Relaxed structures: Al2S3

One point defect at a time was put into Al2S3: Al vacancy (6-fold site); S vacancy (site 2 of 3); Al-on-S antisite (site 3 of 3). The perfect cell has 60 atoms. Its lattice was held, and the atoms relaxed.

Al2S3 (C2/m), relaxed in r2SCAN+rVV10:
{"group": "C2/m", "cell": {"a": 15.296, "b": 3.599, "c": 6.968, "beta": 102.95}, "sites": [["Al", "4i", 0.0875, 0, 0.2999], ["Al", "4i", 0.1615, 0.5, 0.817], ["S", "4i", 0.0001, 0.5, 0.7537], ["S", "4i", 0.1725, 0, 0.0647], ["S", "4i", 0.1746, 0, 0.6052]]}

A neutral Al vacancy (6-fold site) in Al2S3 (C2/m), 60-atom cell, spin-polarized, relaxed in r2SCAN:
59
Lattice="6.1103 -5.4105 6.8077 -6.1103 -5.4105 -6.8077 9.2462 -5.4105 -6.8062" pbc="T T T"
Al 4.019 -10.821 -11.643
S 4.834 -10.821 -9.518
Al 0.65 -7.242 -8.789
S 1.974 -9.019 -8.475
Al 4.346 -9.033 -8.052
Al -3.272 -7.191 -8.002
S -0.992 -7.295 -7.258
S 6.695 -12.619 -7.244
S 6.695 -9.023 -7.244
S 4.119 -10.821 -6.357
S 4.136 -7.215 -6.37
S -3.644 -5.411 -6.431
Al 6.483 -14.423 -5.554
Al 6.465 -10.821 -5.553
Al -1.179 -8.985 -5.587
Al 6.483 -7.219 -5.554
S 1.128 -5.411 -5.183
S 8.846 -14.42 -5.115
S 8.857 -10.821 -5.14
S 1.204 -8.996 -5.13
S 8.846 -7.222 -5.115
Al 10.122 -12.627 -4.793
Al 10.122 -9.015 -4.793
Al 2.448 -7.158 -4.773
Al 2.438 -10.821 -4.749
S 5.985 -12.62 -4.104
S 5.985 -9.023 -4.104
S -1.807 -7.284 -4.094
S 5.975 -5.411 -4.112
S -1.807 -3.538 -4.094
S 10.964 -12.628 -2.7
S 3.314 -10.821 -2.691
S 10.964 -9.014 -2.7
S 3.261 -7.21 -2.688
S 3.261 -3.611 -2.688
Al -0.896 -7.252 -2.065
Al -0.896 -3.569 -2.065
Al 6.76 -8.99 -1.982
Al 6.808 -5.411 -2.018
S 0.376 -5.411 -1.785
S 0.408 -9.015 -1.667
S 8.084 -7.213 -1.667
S 0.408 -1.806 -1.667
S 8.039 -10.821 -1.549
Al 10.48 -10.821 -1.222
Al 2.839 -9.041 -1.194
Al 10.456 -7.198 -1.244
Al 2.781 -5.411 -1.244
S 5.118 -8.936 -0.451
S 12.826 -10.821 -0.446
S 5.138 -5.411 -0.43
S 10.246 -9.017 0.437
S 2.536 -7.197 0.436
S 2.536 -3.624 0.436
Al 4.931 -7.247 1.221
S 7.315 -7.236 1.677
Al 8.558 -9.074 2.035
S 4.441 -5.411 2.667
Al 5.265 -5.411 4.757

A neutral Al vacancy (6-fold site) in Al2S3 (C2/m), 60-atom cell, spin-polarized, relaxed in PBEsol (doubtful):
59
Lattice="6.068 -5.3942 6.7812 -6.068 -5.3942 -6.7812 9.1845 -5.3942 -6.7818" pbc="T T T"
Al 4.014 -10.788 -11.601
S 4.857 -10.788 -9.482
Al 0.641 -7.215 -8.78
S 1.971 -8.991 -8.44
Al 4.342 -9.001 -8.022
Al -3.256 -7.163 -7.973
S 6.663 -12.582 -7.213
S 6.663 -8.995 -7.213
S -0.982 -7.258 -7.221
S 4.089 -10.788 -6.352
S 4.099 -7.191 -6.359
S -3.592 -5.394 -6.409
Al 6.424 -14.381 -5.545
Al 6.414 -10.788 -5.547
Al -1.194 -8.944 -5.546
Al 6.424 -7.196 -5.545
S 1.072 -5.394 -5.186
S 8.772 -14.379 -5.073
S 8.777 -10.788 -5.061
S 1.187 -8.967 -5.125
S 8.772 -7.198 -5.073
Al 10.065 -12.592 -4.756
Al 10.065 -8.985 -4.756
Al 2.428 -10.788 -4.722
Al 2.415 -7.11 -4.748
S 5.885 -12.584 -4.104
S 5.885 -8.993 -4.104
S -1.792 -7.197 -4.119
S 5.877 -5.394 -4.102
S -1.792 -3.592 -4.119
S 10.955 -12.59 -2.682
S 3.344 -10.788 -2.681
S 10.955 -8.987 -2.682
S 3.277 -7.19 -2.672
S 3.277 -3.598 -2.672
Al -0.885 -7.218 -2.098
Al -0.885 -3.57 -2.098
Al 6.709 -8.967 -1.999
Al 6.745 -5.394 -2.019
S 0.414 -8.981 -1.651
S 8.039 -7.191 -1.659
S 0.376 -5.394 -1.677
S 0.414 -1.807 -1.651
S 7.999 -10.788 -1.574
Al 10.411 -10.788 -1.226
Al 2.812 -9.02 -1.192
Al 10.41 -7.181 -1.241
Al 2.761 -5.394 -1.234
S 12.744 -10.788 -0.432
S 5.086 -8.925 -0.44
S 5.097 -5.394 -0.408
S 10.167 -8.991 0.422
S 2.522 -7.182 0.431
S 2.522 -3.607 0.431
Al 4.874 -7.238 1.235
S 7.255 -7.216 1.656
Al 8.483 -9.072 2.033
S 4.363 -5.394 2.656
Al 5.23 -5.394 4.731

A neutral Al vacancy (6-fold site) in Al2S3 (C2/m), 60-atom cell, spin-polarized, relaxed in r2SCAN+rVV10:
59
Lattice="6.0861 -5.3984 6.791 -6.0861 -5.3984 -6.791 9.21 -5.3984 -6.7898" pbc="T T T"
Al 4.005 -10.797 -11.611
S 4.832 -10.797 -9.496
Al 0.649 -7.223 -8.771
S 1.973 -8.998 -8.459
Al 4.334 -9.012 -8.033
Al -3.254 -7.175 -7.984
S 6.673 -12.591 -7.224
S 6.673 -9.003 -7.224
S -0.982 -7.268 -7.232
S 4.113 -7.197 -6.358
S -3.626 -5.398 -6.413
S 4.098 -10.797 -6.344
Al -1.18 -8.963 -5.571
Al 6.45 -14.391 -5.539
Al 6.433 -10.797 -5.537
Al 6.45 -7.202 -5.539
S 1.097 -5.398 -5.161
S 8.806 -14.388 -5.103
S 8.814 -10.797 -5.114
S 1.193 -8.975 -5.12
S 8.806 -7.206 -5.103
Al 10.083 -12.599 -4.779
Al 10.083 -8.994 -4.779
Al 2.429 -7.135 -4.76
Al 2.427 -10.797 -4.735
S 5.941 -12.592 -4.093
S 5.941 -9.002 -4.093
S -1.806 -7.25 -4.089
S 5.933 -5.398 -4.1
S -1.806 -3.547 -4.089
S 10.946 -12.603 -2.697
S 3.317 -10.797 -2.686
S 10.946 -8.991 -2.697
S 3.266 -7.195 -2.685
S 3.266 -3.602 -2.685
Al -0.89 -7.232 -2.063
Al -0.89 -3.565 -2.063
Al 6.735 -8.972 -1.98
Al 6.781 -5.398 -2.016
S 0.38 -5.398 -1.76
S 0.414 -8.993 -1.668
S 8.059 -7.197 -1.668
S 0.414 -1.803 -1.668
S 8.019 -10.797 -1.561
Al 10.443 -10.797 -1.224
Al 2.832 -9.02 -1.193
Al 10.42 -7.183 -1.242
Al 2.777 -5.398 -1.245
S 12.779 -10.797 -0.442
S 5.104 -8.927 -0.441
S 5.121 -5.398 -0.426
S 10.199 -8.998 0.433
S 2.525 -7.181 0.433
S 2.525 -3.615 0.433
Al 4.906 -7.232 1.22
S 7.279 -7.22 1.671
Al 8.515 -9.06 2.031
S 4.405 -5.398 2.663
Al 5.245 -5.398 4.744

A neutral S vacancy (site 2 of 3) in Al2S3 (C2/m), 60-atom cell, relaxed in r2SCAN:
59
Lattice="6.1103 -5.4105 6.8077 -6.1103 -5.4105 -6.8077 9.2462 -5.4105 -6.8062" pbc="T T T"
Al 4.13 -10.821 -11.02
Al 0.695 -7.21 -8.874
S 1.967 -9.024 -8.53
Al 4.298 -8.939 -7.995
S 6.674 -12.595 -7.313
S 6.674 -9.047 -7.313
S -0.971 -7.227 -7.271
S 4.098 -10.821 -6.463
S 4.124 -7.199 -6.345
S -3.572 -5.411 -6.334
Al 6.521 -10.821 -5.609
Al -1.216 -9.015 -5.563
Al -1.253 -5.411 -5.616
Al 6.566 -14.442 -5.539
Al 6.566 -7.2 -5.539
S 1.18 -9.012 -5.166
S 8.916 -14.509 -5.138
S 8.866 -10.821 -5.142
S 8.916 -7.134 -5.138
S 1.161 -5.411 -5.138
Al 10.086 -12.662 -4.786
Al 2.422 -10.821 -4.786
Al 10.086 -8.98 -4.786
Al 2.421 -7.205 -4.757
S 5.973 -12.617 -4.16
S 5.973 -9.025 -4.16
S -1.75 -7.2 -4.129
S 5.956 -5.411 -4.112
S -1.75 -3.621 -4.129
S 10.95 -12.635 -2.695
S 3.276 -10.821 -2.706
S 10.95 -9.008 -2.695
S 3.268 -7.226 -2.681
S 3.268 -3.595 -2.681
Al 6.805 -9.022 -2.066
Al -0.864 -7.211 -2.073
Al -0.864 -3.61 -2.073
Al 6.79 -5.411 -2.029
S 8.063 -10.821 -1.685
S 0.38 -9.012 -1.688
S 8.077 -7.208 -1.723
S 0.381 -5.411 -1.678
S 0.38 -1.809 -1.688
Al 2.757 -5.411 -1.253
Al 10.442 -10.821 -1.238
Al 2.756 -9.047 -1.208
Al 10.408 -7.293 -1.187
Al 2.756 -1.774 -1.208
S 5.139 -9.004 -0.463
S 12.804 -10.821 -0.44
S 5.124 -5.411 -0.441
S 2.543 -7.21 0.443
S 2.543 -3.611 0.443
S 10.234 -9.032 0.463
Al 4.894 -7.217 1.245
S 7.291 -7.219 1.641
Al 8.532 -9.026 2.05
S 4.396 -5.411 2.692
Al 5.243 -5.411 4.778

A neutral S vacancy (site 2 of 3) in Al2S3 (C2/m), 60-atom cell, relaxed in PBEsol:
59
Lattice="6.068 -5.3942 6.7812 -6.068 -5.3942 -6.7812 9.1845 -5.3942 -6.7818" pbc="T T T"
Al 4.114 -10.788 -10.934
Al 0.688 -7.185 -8.852
S 1.982 -8.999 -8.569
Al 4.284 -8.919 -7.969
S 6.636 -12.56 -7.275
S 6.636 -9.017 -7.275
S -0.959 -7.207 -7.226
S 4.07 -10.788 -6.442
S 4.103 -7.176 -6.327
S -3.563 -5.394 -6.306
Al 6.458 -10.788 -5.591
Al -1.251 -5.394 -5.596
Al 6.516 -14.396 -5.518
Al -1.219 -8.985 -5.532
Al 6.516 -7.181 -5.518
S 8.87 -14.486 -5.182
S 1.177 -8.984 -5.209
S 8.87 -7.09 -5.182
S 8.77 -10.788 -5.029
S 1.123 -5.394 -5.027
Al 10.012 -12.633 -4.759
Al 10.012 -8.944 -4.759
Al 2.407 -10.788 -4.746
Al 2.415 -7.187 -4.723
S 5.878 -12.578 -4.148
S 5.878 -8.999 -4.148
S -1.801 -7.17 -4.111
S 5.86 -5.394 -4.108
S -1.801 -3.619 -4.111
S 10.926 -12.6 -2.685
S 3.309 -10.788 -2.683
S 10.926 -8.976 -2.685
S 3.303 -7.21 -2.66
S 3.303 -3.578 -2.66
Al 6.756 -8.998 -2.071
Al -0.857 -7.185 -2.078
Al -0.857 -3.604 -2.078
Al 6.732 -5.394 -2.037
S 0.408 -8.985 -1.751
S 8.05 -7.184 -1.788
S 0.408 -1.803 -1.751
S 8 -10.788 -1.588
S 0.374 -5.394 -1.581
Al 2.753 -5.394 -1.251
Al 10.38 -10.788 -1.24
Al 2.749 -9.02 -1.19
Al 10.352 -7.264 -1.188
Al 2.749 -1.768 -1.19
S 12.718 -10.788 -0.435
S 5.109 -8.976 -0.445
S 5.091 -5.394 -0.425
S 2.522 -7.186 0.435
S 2.522 -3.602 0.435
S 10.171 -9.007 0.454
Al 4.849 -7.198 1.249
S 7.245 -7.199 1.572
Al 8.483 -8.996 2.058
S 4.307 -5.394 2.678
Al 5.2 -5.394 4.747

A neutral S vacancy (site 2 of 3) in Al2S3 (C2/m), 60-atom cell, relaxed in r2SCAN+rVV10:
59
Lattice="6.0861 -5.3984 6.791 -6.0861 -5.3984 -6.791 9.21 -5.3984 -6.7898" pbc="T T T"
Al 4.123 -10.797 -10.989
Al 0.691 -7.193 -8.855
S 1.962 -9.004 -8.51
Al 4.29 -8.93 -7.991
S 6.652 -12.566 -7.294
S 6.652 -9.027 -7.294
S -0.964 -7.21 -7.247
S 4.08 -10.797 -6.447
S 4.107 -7.187 -6.337
S -3.565 -5.398 -6.311
Al 6.485 -10.797 -5.594
Al -1.249 -5.398 -5.597
Al 6.53 -14.409 -5.527
Al -1.216 -8.994 -5.546
Al 6.53 -7.184 -5.527
S 1.171 -8.992 -5.151
S 8.878 -14.48 -5.126
S 8.822 -10.797 -5.125
S 8.878 -7.113 -5.126
S 1.154 -5.398 -5.121
Al 10.044 -12.634 -4.775
Al 2.414 -10.797 -4.768
Al 10.044 -8.959 -4.775
Al 2.417 -7.19 -4.745
S 5.93 -12.589 -4.149
S 5.93 -9.004 -4.149
S -1.761 -7.182 -4.114
S 5.912 -5.398 -4.104
S -1.761 -3.615 -4.114
S 10.923 -12.606 -2.695
S 3.281 -10.797 -2.695
S 10.923 -8.987 -2.695
S 3.275 -7.211 -2.676
S 3.275 -3.585 -2.676
Al 6.777 -9.002 -2.064
Al -0.857 -7.194 -2.07
Al -0.857 -3.603 -2.07
Al 6.76 -5.398 -2.03
S 8.034 -10.797 -1.677
S 0.386 -8.992 -1.685
S 8.048 -7.191 -1.719
S 0.389 -5.398 -1.672
S 0.386 -1.805 -1.685
Al 2.756 -5.398 -1.253
Al 10.405 -10.797 -1.239
Al 2.75 -9.025 -1.203
Al 10.376 -7.265 -1.2
Al 2.75 -1.772 -1.203
S 5.122 -8.985 -0.456
S 12.756 -10.797 -0.44
S 5.107 -5.398 -0.436
S 2.531 -7.193 0.439
S 2.531 -3.604 0.439
S 10.193 -9.008 0.454
Al 4.87 -7.201 1.245
S 7.257 -7.203 1.64
Al 8.503 -9.005 2.046
S 4.361 -5.398 2.689
Al 5.223 -5.398 4.764

A neutral Al-on-S antisite (site 3 of 3) in Al2S3 (C2/m), 60-atom cell, spin-polarized, relaxed in r2SCAN:
60
Lattice="6.1103 -5.4105 6.8077 -6.1103 -5.4105 -6.8077 9.2462 -5.4105 -6.8062" pbc="T T T"
Al 3.988 -10.821 -11.602
S 4.803 -10.821 -9.502
Al 0.678 -7.202 -8.829
S 1.926 -9.016 -8.506
Al 4.28 -9.018 -8.061
S 6.614 -12.643 -7.258
S 6.614 -9 -7.258
S -0.969 -7.189 -7.231
S 4.053 -10.821 -6.362
S 4.083 -7.209 -6.37
S -3.579 -5.411 -6.375
Al 6.459 -14.426 -5.576
Al 6.386 -10.821 -5.64
Al 6.459 -7.216 -5.576
Al -1.212 -5.411 -5.556
S 9.035 -10.821 -5.5
Al -1.231 -8.978 -5.53
S 8.836 -14.433 -5.159
S 1.154 -9.018 -5.165
S 8.836 -7.21 -5.159
Al 10.172 -12.699 -4.785
Al 10.172 -8.944 -4.785
Al 2.43 -7.236 -4.769
S 1.14 -5.411 -4.839
Al 2.39 -10.821 -4.744
S 6.059 -12.586 -4.146
S 6.059 -9.056 -4.146
S -1.719 -7.18 -4.088
S 5.946 -5.411 -4.135
S -1.719 -3.641 -4.088
S 3.44 -7.369 -2.777
S 3.44 -3.452 -2.777
S 10.913 -12.614 -2.686
S 3.261 -10.821 -2.679
S 10.913 -9.028 -2.686
Al 6.79 -5.411 -2.053
Al 6.788 -9.03 -2.022
Al -0.905 -7.123 -2.007
Al -0.905 -3.698 -2.007
S 8.062 -10.821 -1.664
S 0.356 -8.994 -1.724
S 8.036 -7.215 -1.699
S 0.356 -1.827 -1.724
Al 3.042 -5.411 -1.594
Al 10.39 -7.214 -1.253
Al 10.432 -10.821 -1.228
Al 2.714 -9.037 -1.222
Al 2.714 -1.784 -1.222
Al 0.683 -5.411 -0.937
S 12.79 -10.821 -0.455
S 5.114 -5.411 -0.46
S 5.141 -9.043 -0.423
S 10.194 -9.023 0.438
S 2.594 -7.39 0.517
S 2.594 -3.431 0.517
Al 4.879 -7.254 1.277
S 7.264 -7.214 1.643
Al 8.54 -8.996 2.038
S 4.37 -5.411 2.673
Al 5.242 -5.411 4.751

A neutral Al-on-S antisite (site 3 of 3) in Al2S3 (C2/m), 60-atom cell, spin-polarized, relaxed in PBEsol:
60
Lattice="6.068 -5.3942 6.7812 -6.068 -5.3942 -6.7812 9.1845 -5.3942 -6.7818" pbc="T T T"
Al 3.959 -10.788 -11.536
S 4.82 -10.788 -9.455
Al 0.66 -7.18 -8.8
S 1.939 -8.987 -8.55
Al 4.26 -8.994 -8.015
S 6.579 -12.611 -7.228
S 6.579 -8.965 -7.228
S -0.971 -7.171 -7.181
S -3.559 -5.394 -6.35
S 4.029 -10.788 -6.343
S 4.049 -7.184 -6.344
Al 6.369 -10.788 -5.633
Al 6.402 -14.383 -5.549
S 8.944 -10.788 -5.458
Al -1.23 -8.955 -5.497
Al 6.402 -7.194 -5.549
Al -1.224 -5.394 -5.518
S 8.776 -14.393 -5.215
S 1.154 -8.988 -5.215
S 8.776 -7.183 -5.215
Al 10.093 -12.664 -4.748
Al 2.379 -10.788 -4.706
Al 10.093 -8.913 -4.748
Al 2.41 -7.207 -4.723
S 1.079 -5.394 -4.654
S 5.981 -12.539 -4.137
S 5.981 -9.038 -4.137
S -1.781 -7.167 -4.068
S 5.844 -5.394 -4.121
S -1.781 -3.621 -4.068
S 3.488 -7.366 -2.758
S 3.488 -3.422 -2.758
S 10.878 -12.578 -2.665
S 3.299 -10.788 -2.66
S 10.878 -8.999 -2.665
Al 6.738 -5.394 -2.055
Al 6.728 -9.003 -2.019
Al -0.874 -7.084 -2.01
Al -0.874 -3.705 -2.01
S 0.388 -8.967 -1.799
S 8.007 -7.196 -1.769
S 0.388 -1.822 -1.799
S 7.987 -10.788 -1.559
Al 3.054 -5.394 -1.609
Al 10.363 -10.788 -1.222
Al 2.705 -9.012 -1.209
Al 10.328 -7.189 -1.234
Al 2.705 -1.776 -1.209
Al 0.708 -5.394 -0.894
S 12.704 -10.788 -0.444
S 5.097 -9.012 -0.4
S 5.094 -5.394 -0.433
S 10.117 -8.998 0.437
S 2.555 -7.334 0.492
S 2.555 -3.454 0.492
Al 4.838 -7.228 1.284
S 7.222 -7.195 1.566
Al 8.478 -8.975 2.059
S 4.28 -5.394 2.663
Al 5.202 -5.394 4.724

A neutral Al-on-S antisite (site 3 of 3) in Al2S3 (C2/m), 60-atom cell, spin-polarized, relaxed in r2SCAN+rVV10:
60
Lattice="6.0861 -5.3984 6.791 -6.0861 -5.3984 -6.791 9.21 -5.3984 -6.7898" pbc="T T T"
Al 3.972 -10.797 -11.57
S 4.802 -10.797 -9.481
Al 0.674 -7.186 -8.81
S 1.926 -8.996 -8.492
Al 4.27 -8.999 -8.04
S 6.594 -12.615 -7.239
S 6.594 -8.978 -7.239
S -0.964 -7.173 -7.21
S 4.064 -7.192 -6.356
S -3.57 -5.398 -6.362
S 4.037 -10.797 -6.349
Al 6.427 -14.394 -5.56
Al 6.37 -10.797 -5.626
Al 6.427 -7.2 -5.56
S 8.989 -10.797 -5.479
Al -1.233 -8.96 -5.515
Al -1.216 -5.398 -5.54
S 8.795 -14.401 -5.151
S 1.144 -8.998 -5.157
S 8.795 -7.193 -5.151
Al 10.128 -12.67 -4.766
Al 10.128 -8.923 -4.766
Al 2.418 -7.22 -4.755
S 1.123 -5.398 -4.805
Al 2.384 -10.797 -4.73
S 6.021 -12.556 -4.135
S 6.021 -9.038 -4.135
S -1.733 -7.165 -4.076
S 5.905 -5.398 -4.122
S -1.733 -3.631 -4.076
S 3.445 -7.358 -2.774
S 3.445 -3.439 -2.774
S 10.889 -12.586 -2.68
S 3.268 -10.797 -2.675
S 10.889 -9.007 -2.68
Al 6.76 -9.009 -2.019
Al -0.897 -7.098 -2.006
Al 6.765 -5.398 -2.049
Al -0.897 -3.698 -2.006
S 8.035 -10.797 -1.658
S 0.36 -8.971 -1.728
S 8.012 -7.2 -1.701
S 0.36 -1.826 -1.728
Al 3.04 -5.398 -1.605
Al 10.397 -10.797 -1.227
Al 2.707 -9.017 -1.221
Al 10.356 -7.197 -1.249
Al 2.707 -1.78 -1.221
Al 0.694 -5.398 -0.925
S 12.744 -10.797 -0.451
S 5.097 -5.398 -0.455
S 5.122 -9.022 -0.419
S 10.15 -9.003 0.435
S 2.574 -7.368 0.511
S 2.574 -3.429 0.511
Al 4.853 -7.235 1.276
S 7.23 -7.197 1.634
Al 8.504 -8.975 2.036
S 4.333 -5.398 2.669
Al 5.221 -5.398 4.737
